Relaxed structures: MgCd2Hg4Te7

In MgCd2Hg4Te7, one Te atom in 21 (next to 3 Cd and 1 Hg) was replaced by Se or Sb. All runs used one cell of 42 atoms, in which the atoms and the lattice relaxed.

MgCd2Hg4Te7 (Cm), relaxed in r2SCAN:
{"group": "Cm", "cell": {"a": 20.158, "b": 4.643, "c": 11.34, "beta": 111.94}, "sites": [["Cd", "2a", 0.2141, 0.5, 0.1412], ["Cd", "2a", 0.4278, 0, 0.2857], ["Hg", "2a", 0.0724, 0.5, 0.714], ["Hg", "2a", 0.1434, 0, 0.428], ["Hg", "2a", 0.3574, 0.5, 0.5737], ["Hg", "2a", 0.4991, 0.5, 0.0005], ["Mg", "2a", 0.2848, 0, 0.857], ["Te", "2a", 0.0011, 0, 0.751], ["Te", "2a", 0.0712, 0.5, 0.4627], ["Te", "2a", 0.143, 0, 0.1771], ["Te", "2a", 0.217, 0.5, 0.8924], ["Te", "2a", 0.2859, 0, 0.6105], ["Te", "2a", 0.3568, 0.5, 0.3222], ["Te", "2a", 0.4261, 0, 0.0341]]}

MgCd2Hg4Te7 (Cm), relaxed in PBEsol:
{"group": "Cm", "cell": {"a": 20.013, "b": 4.596, "c": 11.247, "beta": 111.98}, "sites": [["Cd", "2a", 0.2144, 0.5, 0.1419], ["Cd", "2a", 0.4281, 0, 0.2857], ["Hg", "2a", 0.0721, 0.5, 0.7143], ["Hg", "2a", 0.1429, 0, 0.4276], ["Hg", "2a", 0.3572, 0.5, 0.5728], ["Hg", "2a", 0.4996, 0.5, 0.0003], ["Mg", "2a", 0.2852, 0, 0.8572], ["Te", "2a", 0.0006, 0, 0.7506], ["Te", "2a", 0.071, 0.5, 0.4633], ["Te", "2a", 0.1431, 0, 0.1774], ["Te", "2a", 0.2161, 0.5, 0.8928], ["Te", "2a", 0.2855, 0, 0.6089], ["Te", "2a", 0.357, 0.5, 0.322], ["Te", "2a", 0.4272, 0, 0.0352]]}

Se substituting for Te (next to 3 Cd and 1 Hg) in MgCd2Hg4Te7 (Cm), 1 in 21, relaxed in r2SCAN:
42
Lattice="-4.2288 0 10.4842 10.0488 -6.9436 0.0022 10.0488 6.9436 0.0022" pbc="T T T"
Hg 10.087 -2.315 0.054
Te 15.259 -2.315 1.086
Te 5.217 0.01 1.137
Te 15.266 2.304 1.139
Mg 3.713 -2.315 1.504
Mg 13.739 -0.01 1.522
Mg 3.69 2.325 1.52
Te 19.032 0.009 2.595
Te 8.983 2.305 2.593
Te 8.977 -2.315 2.666
Hg 7.391 4.629 2.931
Hg 7.368 -4.635 3.001
Hg 7.368 0.006 3.001
Te 2.656 -2.315 4.094
Te 12.701 -0.01 4.126
Te 2.653 2.325 4.124
Hg 1.058 -0.001 4.48
Hg 11.107 2.315 4.482
Hg 11.096 -2.315 4.562
Te 6.362 4.629 5.591
Te 6.383 -4.606 5.66
Te 6.383 -0.023 5.66
Hg 4.74 -2.315 6.023
Hg 14.84 0.014 6.015
Hg 4.791 2.301 6.013
Se 10.066 -2.315 7.104
Te -0.001 0.031 7.113
Te 10.048 2.284 7.115
Cd 8.568 -4.506 7.48
Cd 8.568 -0.123 7.48
Cd 8.478 4.629 7.47
Te 13.709 -0.021 8.615
Te 3.66 2.336 8.613
Te 3.702 -2.315 8.665
Cd 12.051 -2.315 8.909
Cd 2.111 -0.002 9.006
Cd 12.159 2.316 9.009
Te 7.458 -4.621 10.102
Te 7.458 -0.008 10.102
Te 7.45 4.629 10.114
Hg 15.881 0.001 10.447
Hg 5.832 2.314 10.445

Se substituting for Te (next to 3 Cd and 1 Hg) in MgCd2Hg4Te7 (Cm), 1 in 21, relaxed in PBEsol:
42
Lattice="-4.2024 0 10.3995 9.978 -6.8723 -0.0011 9.978 6.8723 -0.0011" pbc="T T T"
Hg 10.002 -2.291 0.045
Te 15.172 -2.291 1.066
Te 5.2 0.012 1.12
Te 15.178 2.279 1.119
Mg 3.683 -2.291 1.486
Mg 13.635 -0.012 1.506
Mg 3.657 2.303 1.507
Te 8.927 -6.864 2.574
Te 8.925 -2.291 2.641
Te 8.927 2.283 2.574
Hg 7.34 4.582 2.909
Hg 7.325 -4.584 2.971
Hg 7.325 0.003 2.971
Te 2.639 -2.291 4.076
Te 12.608 -0.012 4.106
Te 2.63 2.302 4.107
Hg 1.049 -0.002 4.449
Hg 11.027 2.292 4.448
Hg 11.008 -2.291 4.542
Te 6.318 4.582 5.541
Te 6.342 -4.559 5.603
Te 6.342 -0.022 5.603
Hg 4.714 -2.291 5.975
Hg 14.736 0.015 5.962
Hg 4.758 2.276 5.963
Se 9.988 -2.291 7.045
Te -0.008 0.028 7.054
Te 9.97 2.263 7.053
Cd 8.499 -4.463 7.415
Cd 8.499 -0.119 7.415
Cd 8.411 4.582 7.408
Te 13.612 -0.02 8.537
Te 3.634 2.311 8.538
Te 3.67 -2.291 8.587
Cd 11.966 -2.291 8.826
Cd 2.089 0 8.924
Cd 12.067 2.291 8.923
Te 7.387 -4.574 10.005
Te 7.387 -0.008 10.005
Te 7.378 4.582 10.019
Hg 15.756 0.003 10.361
Hg 5.778 2.288 10.362

Sb substituting for Te (next to 3 Cd and 1 Hg) in MgCd2Hg4Te7 (Cm), 1 in 21, relaxed in r2SCAN:
42
Lattice="-4.2551 0 10.5159 10.096 -6.9379 -0.004 10.096 6.9379 -0.004" pbc="T T T"
Hg 0.007 -0.003 0.026
Hg 10.103 2.316 0.022
Te 15.4 -2.313 1.136
Te 5.277 -0.001 1.11
Te 15.373 2.313 1.106
Mg 3.75 -2.313 1.494
Mg 13.853 -0.009 1.478
Mg 3.757 2.322 1.482
Te 9.081 -2.313 2.605
Te 19.104 -0.001 2.635
Te 9.008 2.313 2.639
Hg 7.44 -4.575 2.982
Hg 7.44 -0.05 2.982
Hg 7.407 4.625 3.06
Te 2.672 -2.313 4.087
Te 12.737 -0.046 4.051
Te 2.641 2.358 4.055
Hg 1.096 0.027 4.474
Hg 11.192 2.286 4.47
Hg 11.042 -2.313 4.757
Te 6.367 -4.649 5.619
Te 6.367 0.023 5.619
Te 6.351 4.625 5.681
Hg 4.797 -2.313 5.983
Hg 14.798 0.008 5.97
Hg 4.702 2.305 5.974
Te 0.011 -0.003 7.111
Te 10.107 2.316 7.107
Sb 10.042 -2.313 7.252
Cd 8.511 -4.606 7.487
Cd 8.511 -0.019 7.487
Cd 8.514 4.625 7.513
Te 3.727 -2.313 8.624
Te 13.828 -0.003 8.643
Te 3.732 2.315 8.647
Cd 12.191 -2.313 8.985
Cd 2.131 0.004 9.005
Cd 12.227 2.309 9.001
Te 7.476 -4.647 10.149
Te 7.476 0.022 10.149
Te 7.479 4.625 10.159
Hg 5.886 -2.313 10.479

Sb substituting for Te (next to 3 Cd and 1 Hg) in MgCd2Hg4Te7 (Cm), 1 in 21, relaxed in PBEsol:
42
Lattice="-4.2166 0 10.4153 10.0057 -6.8749 -0.0036 10.0057 6.8749 -0.0036" pbc="T T T"
Hg 0 -0.001 0.021
Hg 10.006 2.293 0.018
Te 15.283 -2.292 1.121
Te 5.249 -0.001 1.095
Te 15.255 2.292 1.092
Mg 3.714 -2.292 1.48
Mg 13.727 -0.01 1.461
Mg 3.721 2.301 1.464
Te 8.999 -2.292 2.589
Te 18.939 0 2.612
Te 8.933 2.291 2.616
Hg 7.376 -4.541 2.959
Hg 7.376 -0.042 2.959
Hg 7.352 4.583 3.031
Te 12.622 -0.045 4.028
Te 2.617 2.336 4.031
Te 2.642 -2.292 4.064
Hg 1.082 0.026 4.439
Hg 11.088 2.266 4.435
Hg 10.96 -2.292 4.683
Te 6.313 -4.605 5.568
Te 6.313 0.022 5.568
Te 6.299 4.583 5.626
Hg 4.756 -2.292 5.929
Hg 14.679 0.007 5.921
Hg 4.673 2.285 5.924
Te 0.003 0 7.047
Te 10.009 2.292 7.043
Sb 9.954 -2.292 7.17
Cd 8.433 -4.562 7.418
Cd 8.433 -0.021 7.418
Cd 8.439 4.583 7.444
Te 3.691 -2.292 8.54
Te 13.698 -0.005 8.559
Te 3.693 2.296 8.563
Cd 12.079 -2.292 8.894
Cd 2.111 0.003 8.91
Cd 12.116 2.289 8.906
Te 7.394 -4.602 10.043
Te 7.394 0.018 10.043
Te 7.396 4.583 10.055
Hg 5.82 -2.292 10.387
